Relaxed structures: LaPdMnGe2

One point defect at a time was put into LaPdMnGe2: Mn vacancy; Pd-on-Ge antisite; Pd interstitial. The perfect cell has 25 atoms. Its lattice was held, and the atoms relaxed.

A neutral Mn vacancy in LaPdMnGe2 (I-4m2), 25-atom cell, spin-polarized, relaxed in PBEsol:
{"group": "I-4", "cell": {"a": 9.476, "c": 10.403}, "sites": [["Ge", "4e", 0, 0, 0.3776], ["Ge", "8g", 0.0955, 0.3037, 0.8668], ["Ge", "8g", 0.0978, 0.3031, 0.1141], ["La", "2a", 0, 0, 0], ["La", "8g", 0.0987, 0.3016, 0.5071], ["Mn", "8g", 0.099, 0.7959, 0.2496], ["Pd", "2c", 0, 0.5, 0.25], ["Pd", "8g", 0.1079, 0.8067, 0.7498]]}

A neutral Mn vacancy in LaPdMnGe2 (I-4m2), 25-atom cell, spin-polarized, relaxed in r2SCAN:
{"group": "I-4", "cell": {"a": 9.574, "c": 10.665}, "sites": [["Ge", "4e", 0, 0, 0.3803], ["Ge", "8g", 0.0961, 0.3047, 0.8698], ["Ge", "8g", 0.0989, 0.3019, 0.1113], ["La", "2a", 0, 0, 0], ["La", "8g", 0.0984, 0.3026, 0.5087], ["Mn", "8g", 0.0981, 0.7947, 0.2493], ["Pd", "2c", 0, 0.5, 0.25], ["Pd", "8g", 0.1059, 0.8056, 0.7498]]}

A neutral Pd-on-Ge antisite in LaPdMnGe2 (I-4m2), 25-atom cell, spin-polarized, relaxed in PBEsol:
25
Lattice="6.357 -2.119 -5.2013 -2.119 -6.357 -5.2013 -6.357 2.119 -5.2013" pbc="T T T"
Mn 0.111 -6.345 -13.014
Pd -2.071 -4.22 -12.962
Ge -2.076 -6.364 -11.707
Pd 2.119 -6.357 -11.392
La -4.238 -4.238 -10.463
La 4.21 -8.459 -10.395
La 0.028 -4.255 -10.395
Ge -6.374 -2.101 -9.173
Ge -2.103 -2.121 -9.159
Ge 2.103 -2.117 -9.159
Ge 2.119 -6.357 -8.976
Pd -4.246 -2.137 -7.895
Pd -0.048 -6.375 -7.761
Mn -2.23 -4.25 -7.813
Mn 2.106 -4.183 -7.776
Pd 0 -2.119 -7.823
Mn -2.106 -0.055 -7.776
Ge -0.043 -4.231 -6.506
Ge 4.245 -4.195 -6.499
Ge -4.245 -0.043 -6.499
La -2.144 -2.131 -5.206
La 2.144 -2.107 -5.206
Ge 0.017 -0.018 -3.972
Pd -2.111 0.018 -2.694
Mn 0 -2.119 -2.629

A neutral Pd-on-Ge antisite in LaPdMnGe2 (I-4m2), 25-atom cell, spin-polarized, relaxed in r2SCAN:
25
Lattice="6.4226 -2.1409 -5.3326 -2.1409 -6.4226 -5.3326 -6.4226 2.1409 -5.3326" pbc="T T T"
Mn 0.134 -6.408 -13.351
Pd -2.103 -4.258 -13.299
Ge -2.075 -6.423 -11.971
Pd 2.141 -6.423 -11.687
La -4.282 -4.282 -10.727
La 0.016 -4.286 -10.643
La -0.016 0.004 -10.643
Ge -2.126 -2.151 -9.415
Ge -6.443 -2.128 -9.435
Ge 2.126 -2.131 -9.415
Ge 2.141 -6.423 -9.256
Pd -4.292 -2.135 -8.101
Pd -0.038 -6.446 -7.967
Mn -2.274 -4.296 -8.018
Mn 2.114 -4.231 -7.973
Pd 0 -2.141 -8.014
Mn -2.114 -0.051 -7.973
Ge -0.066 -4.281 -6.639
Ge 4.28 -4.246 -6.621
Ge -4.28 -0.036 -6.621
La -2.157 -2.146 -5.326
La 2.157 -2.136 -5.326
Ge 0.021 -0.013 -4.102
Pd -2.13 -0.006 -2.768
Mn 0 -2.141 -2.681

A neutral Pd interstitial in LaPdMnGe2 (I-4m2), 25-atom cell, spin-polarized, relaxed in PBEsol:
26
Lattice="6.357 -2.119 -5.2013 -2.119 -6.357 -5.2013 -6.357 2.119 -5.2013" pbc="T T T"
La -2.109 -6.356 -15.591
Mn 0.008 -6.348 -13.001
Pd -2.144 -4.247 -12.955
Ge -2.031 -6.362 -11.677
La 0 -4.238 -10.383
La -4.22 -3.824 -10.386
Ge -2.075 -6.359 -9.052
Ge 2.082 -6.395 -9.123
Ge -6.357 -2.119 -9.059
Ge -2.082 -2.081 -9.123
Ge 2.075 -2.117 -9.052
Pd 0.03 -6.365 -7.761
Mn 2.14 -4.267 -7.822
Mn -2.14 -4.209 -7.822
Pd -4.213 -2.11 -7.753
Pd -0.03 -2.111 -7.761
Mn -2.119 0 -7.822
Ge -4.285 -4.259 -6.474
Ge 0 -4.238 -6.516
Ge 4.285 -4.217 -6.474
Ge -4.326 0.005 -6.475
La -2.137 -2.533 -5.184
La 2.109 -2.12 -5.188
Pd -2.119 0 -5.236
Mn -0.008 -2.128 -2.598
Pd -2.119 0 -2.531

A neutral Pd interstitial in LaPdMnGe2 (I-4m2), 25-atom cell, spin-polarized, relaxed in r2SCAN:
26
Lattice="6.4226 -2.1409 -5.3326 -2.1409 -6.4226 -5.3326 -6.4226 2.1409 -5.3326" pbc="T T T"
Mn 0.013 -6.413 -13.338
Pd -2.151 -4.284 -13.292
Ge -2.06 -6.418 -11.938
La -4.26 -3.877 -10.662
La 0 -4.282 -10.646
Ge 2.104 -6.465 -9.375
Ge -2.104 -2.099 -9.375
Ge -2.085 -6.417 -9.323
Ge -6.423 -2.141 -9.346
Ge 2.085 -2.146 -9.323
Pd 0.031 -6.439 -7.953
Mn -2.165 -4.26 -8.023
Mn 2.165 -4.303 -8.023
Pd -4.271 -2.138 -7.959
Pd -0.031 -2.125 -7.953
Mn -2.141 0 -7.986
Ge 0 -4.282 -6.654
Ge -4.319 -4.31 -6.599
Ge 4.319 -4.253 -6.599
Ge -4.363 -0.004 -6.606
La -2.163 -2.545 -5.329
La 2.125 -2.132 -5.321
Pd -2.141 0 -5.33
La -6.407 2.132 -5.321
Mn -0.013 -2.15 -2.673
Pd -2.141 0 -2.58
